Relaxed structures: SnS2

Hydrostatic pressure was applied to SnS2. The atoms and the lattice relaxed at each pressure.

SnS2 (Fd-3m), relaxed in PBEsol+D3(BJ) (SIESTA):
{"group": "Fd-3m", "origin": 2, "cell": {"a": 10.249}, "sites": [["S", "32e", 0.0012, 0.0012, 0.7488], ["Sn", "16c", 0, 0, 0]]}

SnS2 (Fd-3m), at 1 GPa, relaxed in HSE06 (VASP):
{"group": "Fd-3m", "origin": 2, "cell": {"a": 10.339}, "sites": [["S", "32e", 0.0028, 0.0028, 0.2472], ["Sn", "16c", 0, 0, 0]]}

SnS2 (Fd-3m), at 1 GPa, relaxed in PBEsol (VASP):
{"group": "Fd-3m", "origin": 2, "cell": {"a": 10.275}, "sites": [["S", "32e", 0.0005, 0.0005, 0.7495], ["Sn", "16d", 0, 0, 0.5]]}

SnS2 (Fd-3m), at 1 GPa, relaxed in r2SCAN (VASP):
{"group": "Fd-3m", "origin": 2, "cell": {"a": 10.359}, "sites": [["S", "32e", 0.002, 0.002, 0.748], ["Sn", "16d", 0, 0, 0.5]]}

SnS2 (Fd-3m), at 1 GPa, relaxed in PBEsol+D3(BJ) (SIESTA):
{"group": "Fd-3m", "origin": 2, "cell": {"a": 10.175}, "sites": [["S", "32e", 0.0022, 0.0022, 0.2478], ["Sn", "16d", 0, 0, 0.5]]}

SnS2 (Fd-3m), at 2 GPa, relaxed in HSE06 (VASP):
{"group": "Fd-3m", "origin": 2, "cell": {"a": 10.271}, "sites": [["S", "32e", 0.0019, 0.0019, 0.7481], ["Sn", "16d", 0, 0, 0.5]]}

SnS2 (Fd-3m), at 2 GPa, relaxed in PBEsol (VASP):
{"group": "Fd-3m", "origin": 2, "cell": {"a": 10.203}, "sites": [["S", "32e", 0.0005, 0.0005, 0.2495], ["Sn", "16d", 0, 0, 0.5]]}

SnS2 (Fd-3m), at 2 GPa, relaxed in r2SCAN (VASP):
{"group": "Fd-3m", "origin": 2, "cell": {"a": 10.292}, "sites": [["S", "32e", 0.0012, 0.0012, 0.7488], ["Sn", "16d", 0, 0, 0.5]]}

SnS2 (Fd-3m), at 2 GPa, relaxed in PBEsol+D3(BJ) (SIESTA):
{"group": "Fd-3m", "origin": 2, "cell": {"a": 10.111}, "sites": [["S", "32e", 0.0031, 0.0031, 0.7469], ["Sn", "16c", 0, 0, 0]]}

SnS2 (Fd-3m), at 3 GPa, relaxed in HSE06 (VASP):
{"group": "Fd-3m", "origin": 2, "cell": {"a": 10.208}, "sites": [["S", "32e", 0.001, 0.001, 0.749], ["Sn", "16d", 0, 0, 0.5]]}

SnS2 (Fd-3m), at 3 GPa, relaxed in PBEsol (VASP):
{"group": "Fd-3m", "origin": 2, "cell": {"a": 10.137}, "sites": [["S", "32e", 0.0014, 0.0014, 0.7486], ["Sn", "16c", 0, 0, 0]]}

SnS2 (Fd-3m), at 3 GPa, relaxed in r2SCAN (VASP):
{"group": "Fd-3m", "origin": 2, "cell": {"a": 10.23}, "sites": [["S", "32e", 0.0004, 0.0004, 0.2496], ["Sn", "16c", 0, 0, 0]]}

SnS2 (Fd-3m), at 3 GPa, relaxed in PBEsol+D3(BJ) (SIESTA):
{"group": "Fd-3m", "origin": 2, "cell": {"a": 10.05}, "sites": [["S", "32e", 0.0039, 0.0039, 0.7461], ["Sn", "16c", 0, 0, 0]]}
